Crystal record: Hf2Ti2VN5 (C2/m)

The starting structure is that of TiN (Fm-3m), with 1/5 of the Ti replaced by V and 2/5 of the Ti replaced by Hf in one ordered arrangement.

r2SCAN: meta-GGA DFT (VASP), gave the structure
PBEsol: plane-wave DFT (VASP), relaxed for itself
MACE-MPA-0: machine-learned potential, relaxed for itself

Computing times, on virtual CPUs of a shared server
Method | k-points | One run
r2SCAN (VASP) | 11×11×11 | not given
r2SCAN (GPAW) | 11×11×11 | 60 min on 8 CPUs
PBEsol (VASP) | 11×11×11 | not given
LAK (VASP) | 11×11×11 | not given
MACE-MPA-0 | n/a | under 1 s on 1 CPU
One run is the wall time to compute the 10-atom cell from scratch, at fixed geometry with those k-points, plus any analysis of its bands, orbitals and charges, which differs between methods.

The density of states is a broadened average over interpolated bands, and can be 20% or more from the value at the Fermi level itself.

{"space_group": "C2/m (No. 12)", "abc_angstrom": [10.204, 3.075, 7.518], "angles": [90, 119.12, 90], "sites": [["N", "4i", 0.3955, 0, 0.5961], ["N", "2a", 0, 0, 0], ["N", "4i", 0.7955, 0, 0.2011], ["Ti", "4i", 0.216, 0, 0.3171], ["V", "2c", 0, 0, 0.5], ["Hf", "4i", 0.4081, 0, 0.1172]]}

Property | Method and value
Formation energy (eV/atom) | r2SCAN gives −1.827, PBEsol gives −1.795, MACE-MPA-0 gives −1.650
Volume per atom (Å³) | r2SCAN gives 10.31, PBEsol gives 10.08, MACE-MPA-0 gives 10.42
Bulk modulus (GPa) | MACE-MPA-0 gives 238
Density of states at E_F (states/eV per atom) | r2SCAN gives 0.34, PBEsol gives 0.39

It has no band gap in r2SCAN, and the states at the Fermi level are mainly Ti d and V d.

At 0 K, MACE-MPA-0 finds no imaginary vibration in a supercell of 40 atoms.